Computed properties of CaCu2Zn2B (P4/mmm)

This crystal was built from CaRu2Zn2B (P4/mmm) by replacing Ru by Cu.

Method
r2SCAN: meta-GGA DFT (our DFT code), gave the structure
HSE06: hybrid DFT (our DFT code), relaxed for itself

Computing times, on virtual CPUs of a shared AMD EPYC server
Method | k-points | One run
r2SCAN (our DFT code) | 9×9×7 | 43 s on 1 CPU
TPSS (VASP) | 9×9×7 | not given
OFR2 (VASP) | 9×9×7 | not given
HSE06 (our DFT code) | 7×7×6 | 38 s on 4 CPUs
HISS (our DFT code) | 7×7×6 | 37 s on 4 CPUs
One run is the wall time to compute the 6-atom cell from scratch, at fixed geometry with those k-points, plus any analysis of its bands, orbitals and charges, which differs between methods.

A machine-learned potential finds that this structure, once disturbed, distorts and gains at least 35 meV per atom. The plasma energy is the unscreened one, from the bands' slopes on the Fermi surface, which was sampled on a fine grid of its own, and not on the k-mesh. It is not the plasmon's energy, which is shifted by transitions between bands. Among metals that have been measured, Drude fits to optical data mostly come within 10% of such values for simple and noble metals. They are up to about 40% lower for transition metals and their compounds, and lower still for strongly correlated ones. The mean over directions is a root mean square, and can be far from the value in any one direction: here the values in the basal plane and along c differ by a factor of up to 1.6. The product ρλ of resistivity and mean free path follows from the Fermi surface alone, which was sampled on a fine grid of its own, and not on the k-mesh. It assumes one mean free path λ for all electrons, and gives neither ρ nor λ by itself. The smaller it is, the less resistivity a thin film's or wire's surfaces add. As a guide to real films it is rough: among metals that have been measured, fits to resistivity against thickness match it for some, and are larger for most, at times tenfold. The mean over directions is a harmonic one, and can be far from the value in any one direction: here the values in the basal plane and along c differ by a factor of up to 2.6. HSE06 tends to make a metal's bands too wide and its moments too large, so a GGA is often nearer to measurement.

Properties
Property | Method and value
Formation energy (eV/atom) | r2SCAN gives −0.071, HSE06 gives −0.001
Volume per atom (Å³) | r2SCAN gives 14.95, HSE06 gives 15.43
Drude plasma energy (mean over directions), in eV | r2SCAN gives 4.74
Resistivity times mean free path, ρλ (mean over directions), in 10⁻¹⁶ Ω m² | r2SCAN gives 16.4

It has no band gap in r2SCAN. It has none in HSE06 or HISS either.

Stability
At 0 K, PBEsol in our DFT code finds it unstable, with imaginary vibration at the zone centre (down to 95i cm⁻¹).

Structure
{"space_group": "P4/mmm (No. 123)", "abc_angstrom": [4.022, 4.022, 5.547], "angles": [90, 90, 90], "sites": [["B", "1b", 0, 0, 0.5], ["Ca", "1a", 0, 0, 0], ["Zn", "2h", 0.5, 0.5, 0.2283], ["Cu", "2e", 0, 0.5, 0.5]]}